Relaxed structures: Cd3Zn2S3Se2

A uniaxial stress strained Cd3Zn2S3Se2 along [1-100]. Positive strain is tensile. Indices refer to the conventional cell of the ordered crystal (R3m). The atoms and the rest of the lattice relaxed, so that the only stress is the imposed one.

Cd3Zn2S3Se2 (R3m), -1.5% uniaxial strain along [1-100], relaxed in PBEsol (VASP):
{"group": "Cm", "cell": {"a": 6.935, "b": 4.094, "c": 16.828, "beta": 97.3}, "sites": [["Cd", "2a", 0.0981, 0.5, 0.7988], ["Cd", "2a", 0.299, 0.5, 0.4015], ["Cd", "2a", 0.4999, 0.5, 0.0044], ["S", "2a", 0.1528, 0, 0.4559], ["S", "2a", 0.3537, 0, 0.0585], ["S", "2a", 0.452, 0.5, 0.8538], ["Se", "2a", 0.0482, 0.5, 0.6415], ["Se", "2a", 0.2496, 0.5, 0.2441], ["Zn", "2a", 0.1976, 0, 0.5944], ["Zn", "2a", 0.3991, 0, 0.197]]}

Cd3Zn2S3Se2 (R3m), -3% uniaxial strain along [1-100], relaxed in PBEsol (VASP):
{"group": "Cm", "cell": {"a": 6.829, "b": 4.125, "c": 16.845, "beta": 96.47}, "sites": [["Cd", "2a", 0.0012, 0, 0.9959], ["Cd", "2a", 0.2028, 0, 0.5988], ["Cd", "2a", 0.4037, 0, 0.2015], ["S", "2a", 0.0472, 0, 0.1459], ["S", "2a", 0.1448, 0.5, 0.9412], ["S", "2a", 0.3463, 0.5, 0.5438], ["Se", "2a", 0.2489, 0, 0.7557], ["Se", "2a", 0.4508, 0, 0.3583], ["Zn", "2a", 0.1012, 0.5, 0.8032], ["Zn", "2a", 0.3031, 0.5, 0.4058]]}

Cd3Zn2S3Se2 (R3m), -4.5% uniaxial strain along [1-100], relaxed in PBEsol (VASP):
{"group": "Cm", "cell": {"a": 6.724, "b": 4.158, "c": 16.855, "beta": 95.59}, "sites": [["Cd", "2a", 0.0029, 0, 0.9962], ["Cd", "2a", 0.2045, 0, 0.5991], ["Cd", "2a", 0.4055, 0, 0.2018], ["S", "2a", 0.0464, 0, 0.1457], ["S", "2a", 0.1437, 0.5, 0.9409], ["S", "2a", 0.3453, 0.5, 0.5435], ["Se", "2a", 0.2478, 0, 0.7554], ["Se", "2a", 0.449, 0, 0.3581], ["Zn", "2a", 0.1019, 0.5, 0.8034], ["Zn", "2a", 0.3031, 0.5, 0.406]]}

Cd3Zn2S3Se2 (R3m), -4.5% uniaxial strain along [1-100], other dimensions held, relaxed in PBEsol (VASP):
{"group": "Cm", "cell": {"a": 6.724, "b": 4.065, "c": 16.79, "beta": 97.67}, "sites": [["Cd", "2a", 0.0067, 0, 0.9965], ["Cd", "2a", 0.2068, 0, 0.5995], ["Cd", "2a", 0.405, 0, 0.2023], ["S", "2a", 0.0446, 0, 0.1455], ["S", "2a", 0.1464, 0.5, 0.9405], ["S", "2a", 0.3464, 0.5, 0.5432], ["Se", "2a", 0.2457, 0, 0.7552], ["Se", "2a", 0.4461, 0, 0.358], ["Zn", "2a", 0.101, 0.5, 0.8032], ["Zn", "2a", 0.3014, 0.5, 0.4059]]}
